Relaxed structures: Sc3CuO

A uniaxial stress strained Sc3CuO along [100]. Positive strain is tensile. Indices refer to the conventional cell of the ordered crystal (Cmcm). The atoms and the rest of the lattice relaxed, so that the only stress is the imposed one.

Sc3CuO (Cmcm), relaxed in PBEsol (VASP):
{"group": "Cmcm", "cell": {"a": 3.267, "b": 11.173, "c": 8.58}, "sites": [["Cu", "4c", 0, 0.2522, 0.25], ["O", "4a", 0, 0, 0], ["Sc", "4c", 0, 0.0567, 0.75], ["Sc", "8f", 0, 0.371, 0.5584]]}

Sc3CuO (Cmcm), -1% uniaxial strain along [100], relaxed in r2SCAN (VASP):
{"group": "Cmcm", "cell": {"a": 3.266, "b": 11.348, "c": 8.687}, "sites": [["Cu", "4c", 0, 0.2526, 0.25], ["O", "4a", 0, 0, 0], ["Sc", "4c", 0, 0.0575, 0.75], ["Sc", "8f", 0, 0.3711, 0.5601]]}

Sc3CuO (Cmcm), -1% uniaxial strain along [100], relaxed in PBEsol (VASP):
{"group": "Cmcm", "cell": {"a": 3.234, "b": 11.211, "c": 8.602}, "sites": [["Cu", "4c", 0, 0.2523, 0.25], ["O", "4a", 0, 0, 0], ["Sc", "4c", 0, 0.0566, 0.75], ["Sc", "8f", 0, 0.371, 0.5584]]}

Sc3CuO (Cmcm), +1% uniaxial strain along [100], relaxed in r2SCAN (VASP):
{"group": "Cmcm", "cell": {"a": 3.332, "b": 11.276, "c": 8.644}, "sites": [["Cu", "4c", 0, 0.2526, 0.25], ["O", "4a", 0, 0, 0], ["Sc", "4c", 0, 0.0576, 0.75], ["Sc", "8f", 0, 0.371, 0.5601]]}

Sc3CuO (Cmcm), +1% uniaxial strain along [100], relaxed in PBEsol (VASP):
{"group": "Cmcm", "cell": {"a": 3.3, "b": 11.138, "c": 8.559}, "sites": [["Cu", "4c", 0, 0.252, 0.25], ["O", "4a", 0, 0, 0], ["Sc", "4c", 0, 0.0569, 0.75], ["Sc", "8f", 0, 0.371, 0.5583]]}

Sc3CuO (Cmcm), +2% uniaxial strain along [100], relaxed in r2SCAN (VASP):
{"group": "Cmcm", "cell": {"a": 3.365, "b": 11.243, "c": 8.621}, "sites": [["Cu", "4c", 0, 0.2526, 0.25], ["O", "4a", 0, 0, 0], ["Sc", "4c", 0, 0.0577, 0.75], ["Sc", "8f", 0, 0.3709, 0.56]]}

Sc3CuO (Cmcm), +2% uniaxial strain along [100], relaxed in PBEsol (VASP):
{"group": "Cmcm", "cell": {"a": 3.332, "b": 11.104, "c": 8.536}, "sites": [["Cu", "4c", 0, 0.2518, 0.25], ["O", "4a", 0, 0, 0], ["Sc", "4c", 0, 0.057, 0.75], ["Sc", "8f", 0, 0.371, 0.5583]]}

Sc3CuO (Cmcm), +2% uniaxial strain along [100], other dimensions held, relaxed in r2SCAN (VASP):
{"group": "Cmcm", "cell": {"a": 3.365, "b": 11.311, "c": 8.666}, "sites": [["Cu", "4c", 0, 0.2524, 0.25], ["O", "4a", 0, 0, 0], ["Sc", "4c", 0, 0.0577, 0.75], ["Sc", "8f", 0, 0.3712, 0.5601]]}

Sc3CuO (Cmcm), +2% uniaxial strain along [100], other dimensions held, relaxed in PBEsol (VASP):
{"group": "Cmcm", "cell": {"a": 3.332, "b": 11.174, "c": 8.58}, "sites": [["Cu", "4c", 0, 0.2516, 0.25], ["O", "4a", 0, 0, 0], ["Sc", "4c", 0, 0.057, 0.75], ["Sc", "8f", 0, 0.3713, 0.5584]]}
